Relaxed structures: YB2

Superlattices of YB2 and TiB2 were built with (10-10) interfaces. Each has n planes of Y and then n of Ti, and n was varied. Each stands free: its atoms and lattice relaxed, so the two kinds of layer share one in-plane lattice. The two pure crystals are given unstrained, in the same structure.

YTiB4 (Pmmm), 1 + 1 superlattice, relaxed in PBEsol:
{"group": "Pmmm", "cell": {"a": 3.14, "b": 3.499, "c": 5.522}, "sites": [["B", "2r", 0, 0.5, 0.3112], ["B", "2t", 0.5, 0.5, 0.1562], ["Ti", "1a", 0, 0, 0], ["Y", "1d", 0.5, 0, 0.5]]}

YTiB4 (Pmma), 2 + 2 superlattice, relaxed in PBEsol:
{"group": "Pmma", "cell": {"a": 3.136, "b": 3.517, "c": 11.02}, "sites": [["B", "2f", 0.25, 0.5, 0.2745], ["B", "2f", 0.25, 0.5, 0.4602], ["B", "2f", 0.25, 0.5, 0.804], ["B", "2f", 0.25, 0.5, 0.961], ["Ti", "2e", 0.25, 0, 0.1153], ["Y", "2e", 0.25, 0, 0.6347]]}
